Hf3NbO8 (P4/mmm)

This crystal was derived from Hf3ZrO8 (P4/mmm; itself made from HfO2 by substitution) by replacing Zr by Ti, then replacing Ti by Nb.

Method
The geometry is from PBE (VASP, 520 eV cutoff) under symmetry constraints. Values from the machine-learned potential MACE-MPA-0 follow a separate relaxation.

Computing times, on virtual CPUs of a shared server
Method | k-points | One run
PBE (VASP) | 10×10×4 | 3.2 min on 2 CPUs
MACE-MPA-0 | n/a | under 1 s on 1 CPU
One run is the wall time to compute the 12-atom cell from scratch, at fixed geometry with those k-points, plus any analysis of its bands, orbitals and charges, which differs between methods.

A machine-learned potential finds that this structure, once disturbed, distorts and gains at least 22 meV per atom.

Structure
The crystal is tetragonal (P4/mmm). Its primitive cell in POSCAR format:
Hf3NbO8
1.0
3.5803 0 0
0 3.5803 0
0 0 10.0772
O Nb Hf
8 1 3
Direct
0.5 0 0.3741
0.5 0 0.1226
0 0.5 0.6259
0 0.5 0.3741
0.5 0 0.8774
0.5 0 0.6259
0 0.5 0.1226
0 0.5 0.8774
0 0 0
0.5 0.5 0.2483
0 0 0.5
0.5 0.5 0.7517

Properties
Method | Formation energy (eV/atom) | Volume per atom (Å³) | Bulk modulus (GPa)
PBE | −3.179 | 10.76 | n/a
MACE-MPA-0 | −3.368 | 10.82 | 265

It has no band gap in PBE, and the states at the Fermi level are mainly Nb d.

Stability
At 0 K, MACE-MPA-0 finds it unstable, with imaginary vibration at the zone centre (down to 186i cm⁻¹).